Relaxed structures: HfTiS4

Films of HfTiS4 with (010) faces were cut to different thicknesses. Each has the bulk's composition, and bare surfaces. Indices refer to the conventional cell of the ordered crystal (Pc). The in-plane lattice was held at the bulk's, and all atoms relaxed.

The (010) surface of HfTiS4 (Pc), 6.2 Å film, relaxed in r2SCAN (VASP):
12
Lattice="6.2466 0.0143 0 -0.9914 5.9197 0 0 0 18.9684" pbc="T T F"
S 3.098 0.105 6.734
S 5.751 2.838 6.846
Ti 4.343 1.407 8.071
Hf 0.795 4.402 8.19
S 2.822 3.085 8.772
S 6.194 0.059 8.927
S 3.071 0.052 10.041
S -0.301 3.078 10.197
Hf 3.918 4.409 10.779
Ti 1.22 1.4 10.897
S 2.628 2.831 12.122
S 6.221 0.112 12.235

The (010) surface of HfTiS4 (Pc), 12.4 Å film, relaxed in r2SCAN (VASP):
24
Lattice="6.2466 0.0143 0 -0.9914 5.9197 0 0 0 25.1538" pbc="T T F"
S 2.886 5.279 6.499
S 5.609 2.685 6.767
Hf 1.13 4.066 7.802
Ti 4.138 1.183 7.871
S 1.831 0.527 8.431
S 2.981 3.08 9.196
S 5.193 0.499 9.807
S -0.047 3.593 9.907
Ti 1.146 1.702 10.455
Hf 4.225 4.373 11.349
S 0.029 5.798 12.037
S 2.41 2.82 12.222
S 5.533 2.827 12.931
S 3.152 5.805 13.117
Hf 1.102 4.366 13.805
Ti 4.27 1.709 14.699
S 3.077 3.6 15.247
S 2.069 0.491 15.346
S -0.143 3.073 15.958
S 4.954 0.534 16.722
Ti 1.015 1.176 17.283
Hf 4.253 4.074 17.351
S 2.486 2.677 18.387
S -0.237 5.272 18.654

The (010) surface of HfTiS4 (Pc), 18.6 Å film, relaxed in r2SCAN (VASP):
36
Lattice="6.2466 0.0143 0 -0.9914 5.9197 0 0 0 31.3392" pbc="T T F"
S 2.906 5.262 6.534
S 5.606 2.669 6.804
Hf 1.143 4.051 7.817
Ti 4.141 1.157 7.92
S 1.826 0.5 8.479
S 2.975 3.053 9.257
S 5.183 0.448 9.846
S -0.029 3.558 9.904
Ti 1.125 1.677 10.531
Hf 4.236 4.288 11.362
S 0.069 5.693 11.989
S 2.523 2.672 12.348
S 5.645 2.626 12.75
S 3.217 5.63 13.182
Hf 1.098 4.305 13.75
Ti 4.121 1.789 14.531
S 2.016 0.597 15.08
S -0.504 3.433 15.633
S 2.619 3.44 15.706
S 5.139 0.604 16.26
Ti 0.998 1.781 16.808
Hf 4.221 4.312 17.589
S 0.094 5.623 18.157
S 2.522 2.619 18.589
S 5.646 2.679 18.991
S 3.192 5.701 19.35
Hf 1.113 4.281 19.978
Ti 4.249 1.684 20.808
S 3.095 3.565 21.436
S 2.06 0.441 21.493
S -0.149 3.046 22.082
S 4.95 0.507 22.86
Ti 1.017 1.15 23.419
Hf 4.267 4.058 23.522
S 2.482 2.662 24.535
S -0.218 5.254 24.805
